Tetragonal Ca3Cu2Ga from first principles

Ca3Cu2Ga was derived from Ca3Ag2Ga (P4/mmm) by replacing Ag by Cu.

We optimised the atoms and lattice with plane-wave PBEsol in our DFT code, keeping the symmetry. For comparison we relaxed it with the hybrid HSE06 (our DFT code), the machine-learned potential MACE-MPA-0 and r2SCAN (our DFT code).

Computing times, on virtual CPUs of a shared Intel Xeon server
Method | k-points | One run
PBEsol (our DFT code) | 10×10×3 | 30 s on 1 CPU
mBEEF (VASP) | 10×10×3 | not given
r2SCAN (our DFT code) | 10×10×3 | 45 s on 1 CPU
HSE06 (our DFT code) | 8×8×3 | 77 s on 4 CPUs
MACE-MPA-0 | n/a | under 1 s on 1 CPU
One run is the wall time to compute the 6-atom cell from scratch, at fixed geometry with those k-points, plus any analysis of its bands, orbitals and charges, which differs between methods.

HSE06 tends to make a metal's bands too wide and its moments too large, so a GGA is often nearer to measurement. The density of states is a broadened average over interpolated bands, and can be 20% or more from the value at the Fermi level itself.

The crystal is tetragonal (P4/mmm). Its primitive cell in POSCAR format:
Ca3Cu2Ga
1.0
3.4846 0 0
0 3.4846 0
0 0 10.877
Ca Ga Cu
3 1 2
Direct
0 0 0
0 0 0.3246
0 0 0.6754
0.5 0.5 0.5
0.5 0.5 0.1633
0.5 0.5 0.8367

Property | PBEsol | HSE06 | MACE-MPA-0 | r2SCAN
Formation energy (eV/atom) | −0.148 | −0.142 | −0.190 | −0.154
Volume per atom (Å³) | 22.01 | 24.10 | 23.35 | 22.77
Bulk modulus (GPa) | 43 | 35 | 38 | 42
Density of states at E_F (states/eV per atom) | 0.65 | 0.62 | n/a | 0.62
Shear modulus (GPa) | 25 | 20 | 24 | 24
Debye temperature from elasticity (K) | 293 | 267 | 294 | 291
Highest phonon at Γ (cm⁻¹) | 192 | 173 | 174 | 188

It has no band gap in PBEsol, and the states at the Fermi level are mainly Ga p, Ca d and Ca s. It has none in HSE06 either.

At 0 K, PBEsol finds no imaginary vibration at the zone centre, though MACE-MPA-0 finds it unstable, with imaginary vibration in a supercell of 24 atoms (down to 31i cm⁻¹).